Relaxed structures: Ba3MgO

In Ba3MgO, one O atom in 8 was replaced by N or S. All runs used one cell of 40 atoms, in which the atoms and the lattice relaxed.

Ba3MgO (Pm-3m), relaxed in r2SCAN+SOC (our DFT code):
{"group": "Pm-3m", "cell": {"a": 5.589}, "sites": [["Ba", "3c", 0, 0.5, 0.5], ["Mg", "1a", 0, 0, 0], ["O", "1b", 0.5, 0.5, 0.5]]}

Ba3MgO (Pm-3m), relaxed in HSEsol (our DFT code):
{"group": "Pm-3m", "cell": {"a": 5.523}, "sites": [["Ba", "3c", 0, 0.5, 0.5], ["Mg", "1a", 0, 0, 0], ["O", "1b", 0.5, 0.5, 0.5]]}

Ba3MgO (Pm-3m), relaxed in rev-vdW-DF2 (CP2K):
{"group": "Pm-3m", "cell": {"a": 5.612}, "sites": [["Ba", "3c", 0, 0.5, 0.5], ["Mg", "1a", 0, 0, 0], ["O", "1b", 0.5, 0.5, 0.5]]}

N substituting for O in Ba3MgO (Pm-3m), 1 in 8, relaxed in r2SCAN (our DFT code):
{"group": "Pm-3m", "cell": {"a": 11.202}, "sites": [["Ba", "6e", 0, 0, 0.2456], ["Ba", "6f", 0.2494, 0.5, 0.5], ["Ba", "12h", 0, 0.2485, 0.5], ["Mg", "8g", 0.2516, 0.2516, 0.2516], ["N", "1a", 0, 0, 0], ["O", "1b", 0.5, 0.5, 0.5], ["O", "3c", 0, 0.5, 0.5], ["O", "3d", 0, 0, 0.5]]}

N substituting for O in Ba3MgO (Pm-3m), 1 in 8, relaxed in PBEsol (our DFT code):
{"group": "Pm-3m", "cell": {"a": 11.018}, "sites": [["Ba", "6e", 0, 0, 0.2461], ["Ba", "6f", 0.2496, 0.5, 0.5], ["Ba", "12h", 0, 0.2487, 0.5], ["Mg", "8g", 0.2517, 0.2517, 0.2517], ["N", "1a", 0, 0, 0], ["O", "1b", 0.5, 0.5, 0.5], ["O", "3c", 0, 0.5, 0.5], ["O", "3d", 0, 0, 0.5]]}

N substituting for O in Ba3MgO (Pm-3m), 1 in 8, relaxed in r2SCAN+SOC (our DFT code):
{"group": "Pm-3m", "cell": {"a": 11.198}, "sites": [["Ba", "6e", 0, 0, 0.2456], ["Ba", "6f", 0.2494, 0.5, 0.5], ["Ba", "12h", 0, 0.2485, 0.5], ["Mg", "8g", 0.2515, 0.2515, 0.2515], ["N", "1a", 0, 0, 0], ["O", "1b", 0.5, 0.5, 0.5], ["O", "3c", 0, 0.5, 0.5], ["O", "3d", 0, 0, 0.5]]}

N substituting for O in Ba3MgO (Pm-3m), 1 in 8, relaxed in HSEsol (our DFT code):
{"group": "Pm-3m", "cell": {"a": 11.063}, "sites": [["Ba", "6e", 0, 0, 0.2456], ["Ba", "6f", 0.2494, 0.5, 0.5], ["Ba", "12h", 0, 0.2485, 0.5], ["Mg", "8g", 0.2515, 0.2515, 0.2515], ["N", "1a", 0, 0, 0], ["O", "1b", 0.5, 0.5, 0.5], ["O", "3c", 0, 0.5, 0.5], ["O", "3d", 0, 0, 0.5]]}

N substituting for O in Ba3MgO (Pm-3m), 1 in 8, relaxed in HSE06 (our DFT code):
{"group": "Pm-3m", "cell": {"a": 11.218}, "sites": [["Ba", "6e", 0, 0, 0.2449], ["Ba", "6f", 0.2492, 0.5, 0.5], ["Ba", "12h", 0, 0.2483, 0.5], ["Mg", "8g", 0.2514, 0.2514, 0.2514], ["N", "1a", 0, 0, 0], ["O", "1b", 0.5, 0.5, 0.5], ["O", "3c", 0, 0.5, 0.5], ["O", "3d", 0, 0, 0.5]]}

S substituting for O in Ba3MgO (Pm-3m), 1 in 8, relaxed in r2SCAN (our DFT code):
{"group": "Pm-3m", "cell": {"a": 11.343}, "sites": [["Ba", "6e", 0, 0, 0.2705], ["Ba", "6f", 0.2529, 0.5, 0.5], ["Ba", "12h", 0, 0.2561, 0.5], ["Mg", "8g", 0.2526, 0.2526, 0.2526], ["O", "1b", 0.5, 0.5, 0.5], ["O", "3c", 0, 0.5, 0.5], ["O", "3d", 0, 0, 0.5], ["S", "1a", 0, 0, 0]]}

S substituting for O in Ba3MgO (Pm-3m), 1 in 8, relaxed in PBEsol (our DFT code):
{"group": "Pm-3m", "cell": {"a": 11.146}, "sites": [["Ba", "6e", 0, 0, 0.2699], ["Ba", "6f", 0.2527, 0.5, 0.5], ["Ba", "12h", 0, 0.2557, 0.5], ["Mg", "8g", 0.2523, 0.2523, 0.2523], ["O", "1b", 0.5, 0.5, 0.5], ["O", "3c", 0, 0.5, 0.5], ["O", "3d", 0, 0, 0.5], ["S", "1a", 0, 0, 0]]}

S substituting for O in Ba3MgO (Pm-3m), 1 in 8, relaxed in r2SCAN+SOC (our DFT code):
{"group": "Pm-3m", "cell": {"a": 11.341}, "sites": [["Ba", "6e", 0, 0, 0.2705], ["Ba", "6f", 0.2529, 0.5, 0.5], ["Ba", "12h", 0, 0.2561, 0.5], ["Mg", "8g", 0.2526, 0.2526, 0.2526], ["O", "1b", 0.5, 0.5, 0.5], ["O", "3c", 0, 0.5, 0.5], ["O", "3d", 0, 0, 0.5], ["S", "1a", 0, 0, 0]]}

S substituting for O in Ba3MgO (Pm-3m), 1 in 8, relaxed in HSEsol (our DFT code):
{"group": "Pm-3m", "cell": {"a": 11.21}, "sites": [["Ba", "6e", 0, 0, 0.2706], ["Ba", "6f", 0.2528, 0.5, 0.5], ["Ba", "12h", 0, 0.2562, 0.5], ["Mg", "8g", 0.2525, 0.2525, 0.2525], ["O", "1b", 0.5, 0.5, 0.5], ["O", "3c", 0, 0.5, 0.5], ["O", "3d", 0, 0, 0.5], ["S", "1a", 0, 0, 0]]}

S substituting for O in Ba3MgO (Pm-3m), 1 in 8, relaxed in HSE06 (our DFT code):
{"group": "Pm-3m", "cell": {"a": 11.367}, "sites": [["Ba", "6e", 0, 0, 0.2707], ["Ba", "6f", 0.253, 0.5, 0.5], ["Ba", "12h", 0, 0.2566, 0.5], ["Mg", "8g", 0.2527, 0.2527, 0.2527], ["O", "1b", 0.5, 0.5, 0.5], ["O", "3c", 0, 0.5, 0.5], ["O", "3d", 0, 0, 0.5], ["S", "1a", 0, 0, 0]]}

S substituting for O in Ba3MgO (Pm-3m), 1 in 8, relaxed in rev-vdW-DF2 (CP2K):
{"group": "Pm-3m", "cell": {"a": 11.383}, "sites": [["Ba", "6e", 0, 0, 0.2691], ["Ba", "6f", 0.2527, 0.5, 0.5], ["Ba", "12h", 0, 0.2556, 0.5], ["Mg", "8g", 0.2554, 0.2554, 0.2554], ["O", "1b", 0.5, 0.5, 0.5], ["O", "3c", 0, 0.5, 0.5], ["O", "3d", 0, 0, 0.5], ["S", "1a", 0, 0, 0]]}
